Relaxed structures: Hf3N2

In Hf3N2, every Hf atom was replaced by Ti, Ge or Zr. Each began in the structure of Hf3N2, and the atoms and the lattice relaxed within its symmetry.

Hf3N2 (R-3m), relaxed in OFR2 (VASP):
{"group": "R-3m", "cell": {"a": 3.19, "c": 23.15}, "sites": [["Hf", "3a", 0, 0, 0], ["Hf", "6c", 0, 0, 0.2206], ["N", "6c", 0, 0, 0.3884]]}

Hf3N2 (R-3m), relaxed in HISS (our DFT code):
{"group": "R-3m", "cell": {"a": 3.201, "c": 23.313}, "sites": [["Hf", "3a", 0, 0, 0], ["Hf", "6c", 0, 0, 0.2202], ["N", "6c", 0, 0, 0.3873]]}

Ti3N2 (R-3m), relaxed in OFR2 (VASP):
{"group": "R-3m", "cell": {"a": 2.988, "c": 21.433}, "sites": [["N", "6c", 0, 0, 0.3911], ["Ti", "3a", 0, 0, 0], ["Ti", "6c", 0, 0, 0.2218]]}

Ti3N2 (R-3m), relaxed in HISS (our DFT code):
{"group": "R-3m", "cell": {"a": 2.963, "c": 21.362}, "sites": [["N", "6c", 0, 0, 0.3906], ["Ti", "3a", 0, 0, 0], ["Ti", "6c", 0, 0, 0.2214]]}

Ge3N2 (R-3m), unstable to distortion according to a learned potential, relaxed in r2SCAN (our DFT code):
{"group": "R-3m", "cell": {"a": 2.925, "c": 26.512}, "sites": [["Ge", "3a", 0, 0, 0], ["Ge", "6c", 0, 0, 0.2277], ["N", "6c", 0, 0, 0.3748]]}

Ge3N2 (R-3m), unstable to distortion according to a learned potential, relaxed in PBEsol (our DFT code):
{"group": "R-3m", "cell": {"a": 2.941, "c": 24.853}, "sites": [["Ge", "3a", 0, 0, 0], ["Ge", "6c", 0, 0, 0.2211], ["N", "6c", 0, 0, 0.3779]]}

Ge3N2 (R-3m), unstable to distortion according to a learned potential, relaxed in LDA (VASP):
{"group": "R-3m", "cell": {"a": 2.937, "c": 24.707}, "sites": [["Ge", "3a", 0, 0, 0], ["Ge", "6c", 0, 0, 0.2211], ["N", "6c", 0, 0, 0.3784]]}

Ge3N2 (R-3m), unstable to distortion according to a learned potential, relaxed in OFR2 (VASP):
{"group": "R-3m", "cell": {"a": 2.942, "c": 25.594}, "sites": [["Ge", "3a", 0, 0, 0], ["Ge", "6c", 0, 0, 0.2239], ["N", "6c", 0, 0, 0.3768]]}

Ge3N2 (R-3m), unstable to distortion according to a learned potential, relaxed in HISS (our DFT code):
{"group": "R-3m", "cell": {"a": 2.895, "c": 25.967}, "sites": [["Ge", "3a", 0, 0, 0], ["Ge", "6c", 0, 0, 0.2265], ["N", "6c", 0, 0, 0.3751]]}

Ge3N2 (R-3m), unstable to distortion according to a learned potential, relaxed in HSE06 (our DFT code):
{"group": "R-3m", "cell": {"a": 2.92, "c": 25.586}, "sites": [["Ge", "3a", 0, 0, 0], ["Ge", "6c", 0, 0, 0.2242], ["N", "6c", 0, 0, 0.3761]]}

Zr3N2 (R-3m), relaxed in LDA (VASP):
{"group": "R-3m", "cell": {"a": 3.223, "c": 23.293}, "sites": [["N", "6c", 0, 0, 0.3896], ["Zr", "3a", 0, 0, 0], ["Zr", "6c", 0, 0, 0.2228]]}

Zr3N2 (R-3m), relaxed in OFR2 (VASP):
{"group": "R-3m", "cell": {"a": 3.251, "c": 23.531}, "sites": [["N", "6c", 0, 0, 0.389], ["Zr", "3a", 0, 0, 0], ["Zr", "6c", 0, 0, 0.2223]]}

Ti3N2 (R-3m), held on the lattice of Hf3N2, relaxed in r2SCAN (our DFT code):
{"group": "R-3m", "cell": {"a": 3.209, "c": 23.309}, "sites": [["N", "6c", 0, 0, 0.3897], ["Ti", "3a", 0, 0, 0], ["Ti", "6c", 0, 0, 0.2332]]}

Ti3N2 (R-3m), held on the lattice of Hf3N2, relaxed in PBEsol (our DFT code):
{"group": "R-3m", "cell": {"a": 3.194, "c": 23.114}, "sites": [["N", "6c", 0, 0, 0.3893], ["Ti", "3a", 0, 0, 0], ["Ti", "6c", 0, 0, 0.2346]]}

Ti3N2 (R-3m), held on the lattice of Hf3N2, relaxed in LDA (VASP):
{"group": "R-3m", "cell": {"a": 3.168, "c": 22.925}, "sites": [["N", "6c", 0, 0, 0.3893], ["Ti", "3a", 0, 0, 0], ["Ti", "6c", 0, 0, 0.2345]]}

Ti3N2 (R-3m), held on the lattice of Hf3N2, relaxed in OFR2 (VASP):
{"group": "R-3m", "cell": {"a": 3.19, "c": 23.15}, "sites": [["N", "6c", 0, 0, 0.3899], ["Ti", "3a", 0, 0, 0], ["Ti", "6c", 0, 0, 0.2322]]}

Ti3N2 (R-3m), held on the lattice of Hf3N2, relaxed in HISS (our DFT code):
{"group": "R-3m", "cell": {"a": 3.201, "c": 23.312}, "sites": [["N", "6c", 0, 0, 0.3902], ["Ti", "3a", 0, 0, 0], ["Ti", "6c", 0, 0, 0.235]]}

Ti3N2 (R-3m), held on the lattice of Hf3N2, relaxed in HSE06 (our DFT code):
{"group": "R-3m", "cell": {"a": 3.209, "c": 23.33}, "sites": [["N", "6c", 0, 0, 0.3899], ["Ti", "3a", 0, 0, 0], ["Ti", "6c", 0, 0, 0.2351]]}
